Relaxed structures: W4Mo

Films of W4Mo with (100) faces were cut to different thicknesses. Each has the bulk's composition, and bare surfaces. Indices refer to the conventional cell of the ordered crystal (I4/m). On the cubic axes of the simpler crystal in which Mo and W aren't told apart, (100) is of the type {210}. The in-plane lattice was held at the bulk's, and all atoms relaxed.

The (100) surface of W4Mo (I4/m), 3.5 Å film, relaxed in r2SCAN:
5
Lattice="7.0775 0 0 0 3.1648 0 0 0 15.8198" pbc="T T F"
W 6.01 1.582 6.89
W 1.345 0 7.091
Mo 3.539 1.582 7.91
W 5.733 0 8.729
W 1.067 1.582 8.93

The (100) surface of W4Mo (I4/m), 3.5 Å film, relaxed in PBEsol:
5
Lattice="7.0433 0 0 0 3.1483 0 0 0 15.8198" pbc="T T F"
W 5.987 1.574 6.885
W 1.34 0 7.1
Mo 3.522 1.574 7.91
W 5.703 0 8.72
W 1.056 1.574 8.935

The (100) surface of W4Mo (I4/m), 3.5 Å film, relaxed in r2SCAN+rVV10:
5
Lattice="7.0606 0 0 0 3.1572 0 0 0 15.8198" pbc="T T F"
W 5.998 1.579 6.89
W 1.341 0 7.088
Mo 3.53 1.579 7.91
W 5.72 0 8.732
W 1.063 1.579 8.93

The (100) surface of W4Mo (I4/m), 7.0 Å film, relaxed in r2SCAN:
10
Lattice="7.0775 0 0 0 3.1648 0 0 0 19.3415" pbc="T T F"
W 6.477 1.582 6.695
W 1.37 0 7.241
Mo 3.486 1.582 7.907
W 5.654 0 8.572
W 0.701 1.582 9.389
W 2.838 0 9.952
W 4.962 1.582 10.769
Mo 0.053 0 11.435
W 2.169 1.582 12.1
W 4.139 0 12.646

The (100) surface of W4Mo (I4/m), 7.0 Å film, relaxed in PBEsol:
10
Lattice="7.0433 0 0 0 3.1483 0 0 0 19.3415" pbc="T T F"
W 6.429 1.574 6.714
W 1.367 0 7.258
Mo 3.471 1.574 7.904
W 5.621 0 8.586
W 0.699 1.574 9.386
W 2.823 0 9.956
W 4.944 1.574 10.755
Mo 0.051 0 11.437
W 2.155 1.574 12.084
W 4.136 0 12.627

The (100) surface of W4Mo (I4/m), 7.0 Å film, relaxed in r2SCAN+rVV10:
10
Lattice="7.0606 0 0 0 3.1572 0 0 0 19.3415" pbc="T T F"
W 6.456 1.579 6.699
W 1.368 0 7.245
Mo 3.48 1.579 7.906
W 5.64 0 8.578
W 0.7 1.579 9.388
W 2.83 0 9.953
W 4.95 1.579 10.763
Mo 0.05 0 11.436
W 2.162 1.579 12.097
W 4.135 0 12.642

The (100) surface of W4Mo (I4/m), 10.6 Å film, relaxed in r2SCAN:
15
Lattice="7.0775 0 0 0 3.1648 0 0 0 22.8631" pbc="T T F"
W 6.482 1.582 6.668
W 1.369 0 7.269
Mo 3.508 1.582 7.9
W 5.65 0 8.575
W 0.72 1.582 9.342
W 2.852 0 9.998
W 4.962 1.582 10.731
Mo 0 0 11.432
W 2.115 1.582 12.132
W 4.225 0 12.866
W 6.358 1.582 13.521
W 1.427 0 14.288
Mo 3.569 1.582 14.963
W 5.708 0 15.594
W 0.595 1.582 16.195

The (100) surface of W4Mo (I4/m), 10.6 Å film, relaxed in PBEsol:
15
Lattice="7.0433 0 0 0 3.1483 0 0 0 22.8631" pbc="T T F"
W 6.438 1.574 6.697
W 1.369 0 7.286
Mo 3.493 1.574 7.909
W 5.619 0 8.596
W 0.718 1.574 9.349
W 2.839 0 10.005
W 4.939 1.574 10.737
Mo 0 0 11.432
W 2.104 1.574 12.127
W 4.205 0 12.858
W 6.325 1.574 13.514
W 1.425 0 14.267
Mo 3.55 1.574 14.954
W 5.674 0 15.577
W 0.606 1.574 16.166

The (100) surface of W4Mo (I4/m), 10.6 Å film, relaxed in r2SCAN+rVV10:
15
Lattice="7.0606 0 0 0 3.1572 0 0 0 22.8631" pbc="T T F"
W 6.461 1.579 6.676
W 1.368 0 7.274
Mo 3.503 1.579 7.902
W 5.637 0 8.585
W 0.719 1.579 9.346
W 2.845 0 10.001
W 4.95 1.579 10.734
Mo 0 0 11.432
W 2.111 1.579 12.13
W 4.215 0 12.863
W 6.342 1.579 13.517
W 1.424 0 14.278
Mo 3.557 1.579 14.961
W 5.693 0 15.589
W 0.6 1.579 16.187
